Relaxed structures: AlP

Hydrostatic pressure was applied to AlP. The atoms and the lattice relaxed at each pressure.

AlP (F-43m), at 2 GPa, relaxed in PBEsol (Quantum ESPRESSO):
{"group": "F-43m", "cell": {"a": 5.428}, "sites": [["Al", "4a", 0, 0, 0], ["P", "4d", 0.25, 0.25, 0.75]]}

AlP (F-43m), at 2 GPa, relaxed in PBEsol+D3 (GPAW):
{"group": "F-43m", "cell": {"a": 5.412}, "sites": [["Al", "4a", 0, 0, 0], ["P", "4d", 0.25, 0.25, 0.75]]}

AlP (F-43m), at 2 GPa, relaxed in rSCAN (VASP):
{"group": "F-43m", "cell": {"a": 5.429}, "sites": [["Al", "4a", 0, 0, 0], ["P", "4d", 0.25, 0.25, 0.75]]}

AlP (F-43m), at 4 GPa, relaxed in PBEsol (Quantum ESPRESSO):
{"group": "F-43m", "cell": {"a": 5.391}, "sites": [["Al", "4a", 0, 0, 0], ["P", "4d", 0.25, 0.25, 0.75]]}

AlP (F-43m), at 4 GPa, relaxed in PBEsol+D3 (GPAW):
{"group": "F-43m", "cell": {"a": 5.377}, "sites": [["Al", "4a", 0, 0, 0], ["P", "4d", 0.25, 0.25, 0.75]]}

AlP (F-43m), at 4 GPa, relaxed in rSCAN (VASP):
{"group": "F-43m", "cell": {"a": 5.394}, "sites": [["Al", "4a", 0, 0, 0], ["P", "4d", 0.25, 0.25, 0.75]]}

AlP (F-43m), at 6 GPa, relaxed in PBEsol+D3 (GPAW):
{"group": "F-43m", "cell": {"a": 5.344}, "sites": [["Al", "4a", 0, 0, 0], ["P", "4d", 0.25, 0.25, 0.75]]}

AlP (F-43m), at 6 GPa, relaxed in rSCAN (VASP):
{"group": "F-43m", "cell": {"a": 5.362}, "sites": [["Al", "4a", 0, 0, 0], ["P", "4d", 0.25, 0.25, 0.75]]}

AlP (F-43m), at 8 GPa, relaxed in PBEsol (Quantum ESPRESSO):
{"group": "F-43m", "cell": {"a": 5.326}, "sites": [["Al", "4a", 0, 0, 0], ["P", "4d", 0.25, 0.25, 0.75]]}

AlP (F-43m), at 8 GPa, relaxed in PBEsol+D3 (GPAW):
{"group": "F-43m", "cell": {"a": 5.314}, "sites": [["Al", "4a", 0, 0, 0], ["P", "4d", 0.25, 0.25, 0.75]]}

AlP (F-43m), at 8 GPa, relaxed in rSCAN (VASP):
{"group": "F-43m", "cell": {"a": 5.332}, "sites": [["Al", "4a", 0, 0, 0], ["P", "4d", 0.25, 0.25, 0.75]]}
